Relaxed structures: Ca2Pt4GaSi3

In Ca2Pt4GaSi3, one Si atom in 9 (5-fold site) was replaced by Al, As or In. All runs used one cell of 30 atoms, in which the atoms and the lattice relaxed.

Ca2Pt4GaSi3 (C222), relaxed in PBEsol:
{"group": "C222", "cell": {"a": 5.886, "b": 5.889, "c": 10.054}, "sites": [["Ca", "4k", 0.25, 0.25, 0.748], ["Ga", "2c", 0, 0.5, 0.5], ["Pt", "2a", 0, 0, 0], ["Pt", "2b", 0, 0.5, 0], ["Pt", "4k", 0.25, 0.25, 0.3648], ["Si", "2d", 0, 0, 0.5], ["Si", "4k", 0.25, 0.25, 0.1298]]}

Al substituting for Si (5-fold site) in Ca2Pt4GaSi3 (C222), 1 in 9, relaxed in PBEsol:
30
Lattice="4.2131 4.2132 0 -8.2299 4.0169 0 0 0 10.1621" pbc="T T T"
Pt -2.069 2.041 0.031
Pt -4.082 4.082 0.013
Pt 0.062 4.178 0.029
Pt -6.096 6.124 0.031
Pt -1.976 6.189 0.015
Pt -4.014 8.2 0.029
Si -6.16 4.057 1.342
Si -2.005 4.108 1.342
Si 2.139 4.18 1.337
Ca -4.127 2.019 2.557
Ca 0.033 2.074 2.565
Ca -4.037 6.146 2.557
Pt -6.156 4.048 3.706
Pt -2.008 4.117 3.706
Pt 2.139 4.18 3.695
Ga -2.086 2.039 5.07
Si -4.082 4.082 5.083
Si 0.067 4.18 5.069
Ga -6.079 6.126 5.07
Ga -1.976 6.189 5.081
Si -4.018 8.198 5.069
Pt 0.033 2.074 6.344
Pt -4.129 2.015 6.482
Pt -4.036 6.15 6.482
Ca -6.147 4.042 7.592
Ca -2.017 4.122 7.592
Ca 2.139 4.18 7.572
Si -4.113 2.009 8.842
Al 0.033 2.074 8.801
Si -4.051 6.156 8.842

Al substituting for Si (5-fold site) in Ca2Pt4GaSi3 (C222), 1 in 9, relaxed in r2SCAN:
30
Lattice="4.2119 4.2111 0 -8.3583 4.1458 0 0 0 10.1148" pbc="T T T"
Pt -2.117 2.086 0.029
Pt -4.168 4.168 0.014
Pt 0.017 4.224 0.027
Pt -6.219 6.249 0.029
Pt -2.062 6.273 0.015
Pt -4.142 8.322 0.027
Si -6.267 4.163 1.317
Si -2.069 4.172 1.317
Si 2.117 4.2 1.308
Ca -4.193 2.084 2.544
Ca 0.011 2.095 2.549
Ca -4.144 6.251 2.544
Pt -6.263 4.154 3.694
Pt -2.073 4.181 3.694
Pt 2.117 4.2 3.684
Si 0.021 4.225 5.047
Si -4.146 8.322 5.047
Ga -2.132 2.083 5.05
Si -4.168 4.168 5.056
Ga -6.204 6.252 5.05
Ga -2.062 6.273 5.058
Pt 0.011 2.095 6.307
Pt -4.196 2.082 6.446
Pt -4.141 6.253 6.446
Ca 2.117 4.2 7.539
Ca -6.254 4.15 7.561
Ca -2.083 4.185 7.561
Si -4.179 2.075 8.817
Al 0.011 2.095 8.783
Si -4.157 6.261 8.817

As substituting for Si (5-fold site) in Ca2Pt4GaSi3 (C222), 1 in 9, relaxed in PBEsol:
30
Lattice="4.0274 4.0231 0 -8.495 4.4641 0 0 0 10.0778" pbc="T T T"
Pt -2.092 2.095 0.049
Pt 1.945 2.075 0.049
Pt -4.321 4.317 0.001
Pt -0.05 0.039 0.069
Pt -0.097 4.131 0.069
Si -2.203 4.199 1.259
Si -6.439 4.435 1.259
Si 1.94 4.097 1.445
Ca -0.218 6.247 2.458
Ca -4.397 6.41 2.458
Ca -0.073 2.085 2.654
Pt -6.339 4.308 3.61
Pt -2.303 4.326 3.61
Pt 1.94 4.097 3.82
Ga -2.325 2.266 5.005
Si -0.24 4.294 5.008
Ga -6.317 6.368 5.005
Si -4.375 8.363 5.008
Si -4.321 4.317 5.084
Ga -2.307 6.329 5.083
Pt -0.073 2.085 6.018
Pt -4.301 2.267 6.519
Pt -4.34 6.367 6.519
Ca 1.94 4.097 7.449
Ca -2.225 4.229 7.598
Ca -6.417 4.405 7.598
As -0.073 2.085 8.496
Si -0.159 6.203 8.867
Si -4.455 6.454 8.867
Pt -2.307 6.329 10.076

As substituting for Si (5-fold site) in Ca2Pt4GaSi3 (C222), 1 in 9, relaxed in r2SCAN:
30
Lattice="4.0486 4.0433 0 -8.54 4.4869 0 0 0 10.1103" pbc="T T T"
Pt -4.344 4.339 0.005
Pt -0.045 0.03 0.076
Pt -2.11 2.113 0.055
Pt 1.963 2.078 0.055
Pt -0.103 4.162 0.076
Si -2.214 4.222 1.266
Si -6.474 4.456 1.266
Si 1.95 4.117 1.434
Ca -0.22 6.281 2.466
Ca -4.419 6.441 2.466
Ca -0.074 2.096 2.662
Pt -6.374 4.331 3.626
Pt -2.314 4.347 3.626
Pt 1.95 4.117 3.821
Ga -2.342 2.274 5.019
Si -0.239 4.318 5.023
Ga -6.345 6.404 5.019
Si -4.401 8.403 5.023
Si -4.344 4.339 5.103
Ga -2.32 6.361 5.102
Pt -0.074 2.096 6.019
Pt -4.323 2.278 6.541
Pt -4.364 6.4 6.541
Ca 1.95 4.117 7.478
Ca -2.235 4.247 7.622
Ca -6.453 4.431 7.622
As -0.074 2.096 8.517
Si -0.163 6.236 8.898
Si -4.476 6.485 8.898
Pt -2.32 6.361 10.109

In substituting for Si (5-fold site) in Ca2Pt4GaSi3 (C222), 1 in 9, relaxed in PBEsol:
30
Lattice="4.0358 4.0339 0 -8.7209 4.6836 0 0 0 9.8974" pbc="T T T"
Pt -4.469 4.467 0
Pt -2.451 6.484 0.006
Pt -2.499 2.414 0.116
Pt -0.4 4.516 0.111
Pt -6.438 6.52 0.116
Pt -4.501 8.452 0.111
Si 1.91 4.142 0.951
Si -6.494 4.48 1.41
Si -2.444 4.454 1.41
Ca -0.108 2.125 2.35
Ca -4.4 2.374 2.59
Ca -4.537 6.56 2.59
Pt 1.91 4.142 3.367
Pt -2.325 4.336 3.762
Pt -6.612 4.598 3.762
Ga -2.197 2.104 4.865
Ga 1.981 2.146 4.865
Si 3.951 4.072 4.882
Si -0.131 4.212 4.882
Si -4.469 4.467 4.994
Ga -2.451 6.484 5.019
Pt -0.108 2.125 6.15
Pt -0.261 6.329 6.195
Pt -4.641 6.639 6.195
Ca 1.91 4.142 7.44
Ca -2.318 4.333 7.374
Ca -6.619 4.601 7.374
Si -4.457 2.443 8.536
Si -4.48 6.491 8.536
In -0.108 2.125 8.806

In substituting for Si (5-fold site) in Ca2Pt4GaSi3 (C222), 1 in 9, relaxed in r2SCAN:
30
Lattice="4.0648 4.0617 0 -8.7675 4.6998 0 0 0 9.9255" pbc="T T T"
Pt -4.49 4.487 -0.001
Pt -2.458 6.518 0.006
Pt -2.509 2.416 0.114
Pt -0.39 4.539 0.11
Pt -6.471 6.559 0.114
Pt -4.526 8.497 0.11
Si 1.926 4.168 0.967
Si -6.534 4.506 1.398
Si -2.446 4.468 1.398
Ca -0.106 2.137 2.374
Ca -4.424 2.381 2.591
Ca -4.556 6.593 2.591
Pt 1.926 4.168 3.399
Pt -2.337 4.36 3.762
Pt -6.643 4.614 3.762
Ga -2.223 2.121 4.889
Ga 2.011 2.154 4.889
Si 3.99 4.089 4.903
Si -0.138 4.247 4.903
Si -4.49 4.487 5.001
Ga -2.458 6.518 5.025
Pt -0.106 2.137 6.145
Pt -0.267 6.373 6.223
Pt -4.649 6.663 6.223
Ca -2.333 4.359 7.394
Ca -6.647 4.615 7.394
Ca 1.926 4.168 7.452
Si -4.48 2.45 8.572
Si -4.5 6.524 8.572
In -0.106 2.137 8.824
